Relaxed structures: Ti5WRu4

One point defect at a time was put into Ti5WRu4: Ti vacancy (site 1 of 3); W vacancy; Ti-on-W antisite. The perfect cell has 40 atoms. Its lattice was held, and the atoms relaxed.

A neutral Ti vacancy (site 1 of 3) in Ti5WRu4 (P4/mmm), 40-atom cell, relaxed in r2SCAN:
{"group": "I4/mmm", "cell": {"a": 6.144, "c": 31.205}, "sites": [["Ru", "16m", 0.2491, 0.2491, 0.451], ["Ru", "16m", 0.2493, 0.2493, 0.147], ["Ti", "2b", 0, 0, 0.5], ["Ti", "4c", 0, 0.5, 0], ["Ti", "4e", 0, 0, 0.0948], ["Ti", "4e", 0, 0, 0.1956], ["Ti", "4e", 0, 0, 0.3041], ["Ti", "4e", 0, 0, 0.4038], ["Ti", "8g", 0, 0.5, 0.0974], ["Ti", "8g", 0, 0.5, 0.1963], ["W", "8f", 0.25, 0.25, 0.25]]}

A neutral Ti vacancy (site 1 of 3) in Ti5WRu4 (P4/mmm), 40-atom cell, relaxed in PBEsol:
{"group": "I4/mmm", "cell": {"a": 6.103, "c": 30.97}, "sites": [["Ru", "16m", 0.2494, 0.2494, 0.1471], ["Ru", "16m", 0.2497, 0.2497, 0.4511], ["Ti", "2b", 0, 0, 0.5], ["Ti", "4c", 0, 0.5, 0], ["Ti", "4e", 0, 0, 0.0948], ["Ti", "4e", 0, 0, 0.1958], ["Ti", "4e", 0, 0, 0.304], ["Ti", "4e", 0, 0, 0.4037], ["Ti", "8g", 0, 0.5, 0.0973], ["Ti", "8g", 0, 0.5, 0.1963], ["W", "8f", 0.25, 0.25, 0.25]]}

A neutral W vacancy in Ti5WRu4 (P4/mmm), 40-atom cell, relaxed in r2SCAN:
{"group": "I4/mmm", "cell": {"a": 6.144, "c": 31.205}, "sites": [["Ru", "4e", 0, 0, 0.1016], ["Ru", "4e", 0, 0, 0.2005], ["Ru", "4e", 0, 0, 0.2989], ["Ru", "4e", 0, 0, 0.3969], ["Ru", "8g", 0, 0.5, 0.1022], ["Ru", "8g", 0, 0.5, 0.2008], ["Ti", "8f", 0.25, 0.25, 0.25], ["Ti", "16m", 0.2472, 0.2472, 0.4481], ["Ti", "16m", 0.25, 0.25, 0.1509], ["W", "2a", 0, 0, 0], ["W", "4c", 0, 0.5, 0]]}

A neutral W vacancy in Ti5WRu4 (P4/mmm), 40-atom cell, relaxed in PBEsol:
{"group": "I4/mmm", "cell": {"a": 6.103, "c": 30.97}, "sites": [["Ru", "4e", 0, 0, 0.1013], ["Ru", "4e", 0, 0, 0.2004], ["Ru", "4e", 0, 0, 0.299], ["Ru", "4e", 0, 0, 0.3971], ["Ru", "8g", 0, 0.5, 0.1019], ["Ru", "8g", 0, 0.5, 0.2007], ["Ti", "8f", 0.25, 0.25, 0.25], ["Ti", "16m", 0.2469, 0.2469, 0.4483], ["Ti", "16m", 0.2499, 0.2499, 0.1508], ["W", "2a", 0, 0, 0], ["W", "4c", 0, 0.5, 0]]}

A neutral Ti-on-W antisite in Ti5WRu4 (P4/mmm), 40-atom cell, relaxed in r2SCAN:
{"group": "I4/mmm", "cell": {"a": 6.144, "c": 31.205}, "sites": [["Ru", "4e", 0, 0, 0.1029], ["Ru", "4e", 0, 0, 0.2009], ["Ru", "4e", 0, 0, 0.299], ["Ru", "4e", 0, 0, 0.3973], ["Ru", "8g", 0, 0.5, 0.1033], ["Ru", "8g", 0, 0.5, 0.2011], ["Ti", "2b", 0, 0, 0.5], ["Ti", "8f", 0.25, 0.25, 0.25], ["Ti", "16m", 0.2484, 0.2484, 0.0537], ["Ti", "16m", 0.2496, 0.2496, 0.3484], ["W", "2a", 0, 0, 0], ["W", "4c", 0, 0.5, 0]]}

A neutral Ti-on-W antisite in Ti5WRu4 (P4/mmm), 40-atom cell, relaxed in PBEsol:
{"group": "I4/mmm", "cell": {"a": 6.103, "c": 30.97}, "sites": [["Ru", "4e", 0, 0, 0.1026], ["Ru", "4e", 0, 0, 0.2008], ["Ru", "4e", 0, 0, 0.2991], ["Ru", "4e", 0, 0, 0.3976], ["Ru", "8g", 0, 0.5, 0.1029], ["Ru", "8g", 0, 0.5, 0.201], ["Ti", "2b", 0, 0, 0.5], ["Ti", "8f", 0.25, 0.25, 0.25], ["Ti", "16m", 0.2487, 0.2487, 0.0534], ["Ti", "16m", 0.2496, 0.2496, 0.3485], ["W", "2a", 0, 0, 0], ["W", "4c", 0, 0.5, 0]]}
